Relaxed structures: ScAlO3

In ScAlO3, a fraction x of the Sc atoms was replaced by Y. Every composition used one cell of 10 atoms with 2 of these sites, and the atoms and the lattice relaxed.

ScAlO3 (R32), relaxed in PBEsol (GPAW):
{"group": "R32", "cell": {"a": 5.069, "c": 13.587}, "sites": [["Al", "6c", 0, 0, 0.3972], ["O", "9d", 0, 0.6738, 0], ["O", "9e", 0, 0.2818, 0.5], ["Sc", "6c", 0, 0, 0.106]]}

YScAl2O6 (R3), relaxed in PBEsol (GPAW):
{"group": "R3", "cell": {"a": 5.189, "c": 13.601}, "sites": [["Al", "3a", 0, 0, 0.3992], ["Al", "3a", 0, 0, 0.6044], ["O", "9b", 0.0042, 0.6753, 0.6706], ["O", "9b", 0.0826, 0.3753, 0.1687], ["Sc", "3a", 0, 0, 0.0998], ["Y", "3a", 0, 0, 0.8786]]}

YAlO3 (R32), relaxed in PBEsol (GPAW):
{"group": "R32", "cell": {"a": 5.331, "c": 13.803}, "sites": [["Al", "6c", 0, 0, 0.3978], ["O", "9d", 0, 0.6588, 0], ["O", "9e", 0, 0.2651, 0.5], ["Y", "6c", 0, 0, 0.1104]]}
